Relaxed structures: Cs2RbFeF6

In Cs2RbFeF6, one Fe atom in 4 was replaced by Mn, Co or Cd. All runs used one cell of 40 atoms, in which the atoms and the lattice relaxed.

Cs2RbFeF6 (Fm-3m), spin-polarized, relaxed in PBEsol:
{"group": "Fm-3m", "cell": {"a": 9.184}, "sites": [["Cs", "8c", 0.25, 0.25, 0.25], ["F", "24e", 0, 0, 0.2882], ["Fe", "4b", 0, 0, 0.5], ["Rb", "4a", 0, 0, 0]]}

Mn substituting for Fe in Cs2RbFeF6 (Fm-3m), 1 in 4, spin-polarized, relaxed in PBEsol:
{"group": "C2/m", "cell": {"a": 12.937, "b": 12.933, "c": 9.26, "beta": 90.06}, "sites": [["Cs", "4i", 0.2488, 0, 0.2542], ["Cs", "4i", 0.2491, 0, 0.7464], ["Cs", "8j", 0.0002, 0.2491, 0.2538], ["F", "4i", 0.001, 0, 0.2207], ["F", "4i", 0.0057, 0.5, 0.789], ["F", "8j", 0.1023, 0.1023, 0.9993], ["F", "8j", 0.1063, 0.3936, 0.006], ["F", "8j", 0.1437, 0.3564, 0.4954], ["F", "8j", 0.1441, 0.1441, 0.5005], ["F", "8j", 0.2481, 0.2525, 0.7118], ["Fe", "2b", 0, 0.5, 0], ["Fe", "4f", 0.25, 0.25, 0.5], ["Mn", "2a", 0, 0, 0], ["Rb", "2c", 0, 0, 0.5], ["Rb", "2d", 0, 0.5, 0.5], ["Rb", "4e", 0.25, 0.25, 0]]}

Co substituting for Fe in Cs2RbFeF6 (Fm-3m), 1 in 4, spin-polarized, relaxed in PBEsol:
{"group": "Pm-3m", "cell": {"a": 9.176}, "sites": [["Co", "1b", 0.5, 0.5, 0.5], ["Cs", "8g", 0.2506, 0.2506, 0.2506], ["F", "6e", 0, 0, 0.2881], ["F", "6f", 0.2898, 0.5, 0.5], ["F", "12h", 0, 0.2122, 0.5], ["Fe", "3d", 0, 0, 0.5], ["Rb", "1a", 0, 0, 0], ["Rb", "3c", 0, 0.5, 0.5]]}

Cd substituting for Fe in Cs2RbFeF6 (Fm-3m), 1 in 4, spin-polarized, relaxed in PBEsol:
40
Lattice="0.073 -0.079 9.2765 9.2706 0.0823 0.073 0.0823 9.2741 -0.079" pbc="T T T"
F 0.149 2.692 -0.01
F 2.769 9.278 0.066
F 7.425 4.623 0.235
F 4.761 7.437 0.157
F 0.249 4.681 1.838
F 4.733 0.242 1.922
Cs 2.361 6.956 2.201
Cs 2.28 2.284 2.316
Cs 7.035 7.079 2.275
Cs 6.852 2.5 2.49
F 4.337 4.194 2.488
F 9.346 9.22 2.681
F 6.852 5.009 4.169
F 4.251 6.784 4.277
F 1.915 0.169 4.587
F 9.103 1.934 4.621
Cd 4.711 4.641 4.632
F 0.318 7.348 4.643
Rb 4.669 0.004 4.671
Fe 9.305 0.045 4.708
Rb 9.346 4.682 4.668
F 7.506 9.113 4.676
F 5.171 2.498 4.986
F 2.569 4.272 5.095
F 0.075 0.061 6.582
F 5.084 5.087 6.776
Cs 2.569 6.782 6.773
Cs 7.141 6.997 6.947
Cs 2.386 2.203 6.989
Cs 7.06 2.325 7.062
F 4.688 9.04 7.341
F 9.172 4.601 7.425
F 1.996 4.659 9.028
F 4.66 1.844 9.107
F 6.652 0.003 9.197
Fe 4.706 -0.036 9.309
Rb 9.341 0.005 9.346
Rb 4.747 4.601 9.27
Fe 9.382 4.642 9.306
F 9.272 6.59 9.273
